Nb3VC2N2 (P3m1)

The starting structure is that of NbN (P-6m2), with 1/4 of the Nb replaced by V and 1/2 of the N replaced by C in one ordered arrangement.

PBEsol: plane-wave DFT (Quantum ESPRESSO), gave the structure
SevenNet-l3i5: machine-learned potential, relaxed for itself

Computing times, on virtual CPUs of a shared server
Method | k-points | One run
PBEsol (Quantum ESPRESSO) | 15×15×4 | 4 min on 8 CPUs
r2SCAN+rVV10 (VASP) | 15×15×4 | not given
SevenNet-l3i5 | n/a | under 1 s on 1 CPU
One run is the wall time to compute the 8-atom cell from scratch, at fixed geometry with those k-points, plus any analysis of its bands, orbitals and charges, which differs between methods.

The density of states is a broadened average over interpolated bands, and can be 20% or more from the value at the Fermi level itself. The formation energy's elemental references include diamond-cubic C.

data_Nb3VC2N2
_symmetry_space_group_name_H-M 'P3m1'
_symmetry_Int_Tables_number 156
_cell_length_a 2.937
_cell_length_b 2.937
_cell_length_c 11.167
_cell_angle_alpha 90
_cell_angle_beta 90
_cell_angle_gamma 120
loop_
_atom_site_label
_atom_site_fract_x
_atom_site_fract_y
_atom_site_fract_z
C1 0 0 0.0109
C2 0 0 0.4967
N1 0 0 0.2403
N2 0 0 0.7532
V1 0.3333 0.6667 0.1242
Nb1 0.3333 0.6667 0.369
Nb2 0.3333 0.6667 0.6239
Nb3 0.3333 0.6667 0.8818

Method | Formation energy (eV/atom) | Bulk modulus (GPa) | Density of states within 0.4 eV of E_F (states/eV per atom)
PBEsol | −0.783 | n/a | 0.54
SevenNet-l3i5 | −0.526 | 273 | n/a

At 0 K, SevenNet-l3i5 finds no imaginary vibration in a supercell of 32 atoms.